Relaxed structures: NiRuCuAl

In NiRuCuAl, one Ni atom in 8 was replaced by Fe, Ga or Pd. All runs used one cell of 32 atoms, in which the atoms and the lattice relaxed.

Fe substituting for Ni in NiRuCuAl (F-43m), 1 in 8, spin-polarized, relaxed in PBE (VASP):
{"group": "F-43m", "cell": {"a": 11.771}, "sites": [["Al", "4a", 0, 0, 0], ["Al", "4b", 0, 0, 0.5], ["Al", "24g", 0.0005, 0.25, 0.25], ["Cu", "16e", 0.124, 0.124, 0.624], ["Cu", "16e", 0.125, 0.125, 0.125], ["Fe", "4d", 0.25, 0.25, 0.75], ["Ni", "4c", 0.25, 0.25, 0.25], ["Ni", "24f", 0, 0, 0.2499], ["Ru", "16e", 0.1249, 0.1249, 0.3751], ["Ru", "16e", 0.1257, 0.1257, 0.8743]]}

Ga substituting for Ni in NiRuCuAl (F-43m), 1 in 8, spin-polarized, relaxed in PBE (VASP):
{"group": "F-43m", "cell": {"a": 11.792}, "sites": [["Al", "4a", 0, 0, 0], ["Al", "4b", 0, 0, 0.5], ["Al", "24g", 0.003, 0.25, 0.25], ["Cu", "16e", 0.1244, 0.1244, 0.6244], ["Cu", "16e", 0.1248, 0.1248, 0.1248], ["Ga", "4d", 0.25, 0.25, 0.75], ["Ni", "4c", 0.25, 0.25, 0.25], ["Ni", "24f", 0, 0, 0.2504], ["Ru", "16e", 0.1238, 0.1238, 0.8762], ["Ru", "16e", 0.124, 0.124, 0.376]]}

Pd substituting for Ni in NiRuCuAl (F-43m), 1 in 8, spin-polarized, relaxed in PBE (VASP):
{"group": "F-43m", "cell": {"a": 11.815}, "sites": [["Al", "4a", 0, 0, 0], ["Al", "4b", 0, 0, 0.5], ["Al", "24g", 0.0012, 0.25, 0.75], ["Cu", "16e", 0.1219, 0.1219, 0.6219], ["Cu", "16e", 0.1254, 0.1254, 0.1254], ["Ni", "4c", 0.25, 0.25, 0.25], ["Ni", "24f", 0, 0, 0.2499], ["Pd", "4d", 0.25, 0.25, 0.75], ["Ru", "16e", 0.1207, 0.1207, 0.8793], ["Ru", "16e", 0.1254, 0.1254, 0.3746]]}
